Trigonal Hf2P2Se from first principles

This crystal was built from Hf2N2Se (P-3m1) by replacing N by P.

Structure relaxed by r2SCAN in our DFT code. Also run on that structure: RPA@r2SCAN (VASP). Relaxed separately: PBEsol (GPAW).

Computing times, on virtual CPUs of a shared AMD EPYC server
Method | k-points | One run
r2SCAN (our DFT code) | 12×12×6 | not given
r2SCAN (VASP) | 12×12×6 | not given
PBEsol (GPAW) | 12×12×6 | 2.8 min on 2 CPUs
rSCAN (GPAW) | 12×12×6 | 3 min on 6 CPUs
TASK (VASP) | 12×12×6 | not given
HSE06 (VASP) | 7×7×3 | not given
HSEsol (VASP) | 7×7×3 | not given
G0W0@PBE (VASP) | 6×6×3 | not given
QSGW (VASP) | 3×3×1 | not given
RPA@r2SCAN (VASP) | n/a | not given
One run is the wall time to compute the 5-atom cell from scratch, at fixed geometry with those k-points, plus any analysis of its bands, orbitals and charges, which differs between methods. The RPA's time for a cell covers about twenty starts of its program, on the primitive cell and several k-meshes, which count as one run.

A machine-learned potential finds that this structure, once disturbed, distorts and gains at least 277 meV per atom. The formation energy's elemental references include orthorhombic P. The RPA's numerical error is about 5 meV per atom in a crystal with a clear gap and 15 in one without, or at times three times that, so it doesn't resolve smaller differences.

The crystal is trigonal (P-3m1). Its primitive cell in extended XYZ format, in Å:
5
Lattice="4.0784 0 0 -2.0392 3.532 0 0 0 7.3179" pbc="T T T"
P 0 2.355 4.522
P 2.039 1.177 2.796
Se 0 0 0
Hf 0 2.355 1.866
Hf 2.039 1.177 5.452

At 0 K, local-orbital AM05 in the program SIESTA finds no imaginary vibration at the zone centre.

Property | Method and value
Band gap (eV) | r2SCAN gives 0.37, PBEsol gives 0.24
Formation energy (eV/atom) | r2SCAN gives −0.928, PBEsol gives −0.810, RPA@r2SCAN gives −0.842
Volume per atom (Å³) | r2SCAN gives 21.08, PBEsol gives 19.65
Harmonic-mean electron mass (m_e) | r2SCAN gives 0.369

In r2SCAN the gap is indirect; the conduction edge is mainly Hf d and Hf s. QSGW tends to overestimate gaps. The self-consistent QSGW in the program VASP gives a band gap of 0.57 eV. TASK in the program VASP disagrees on the band gap, giving 0.74 eV.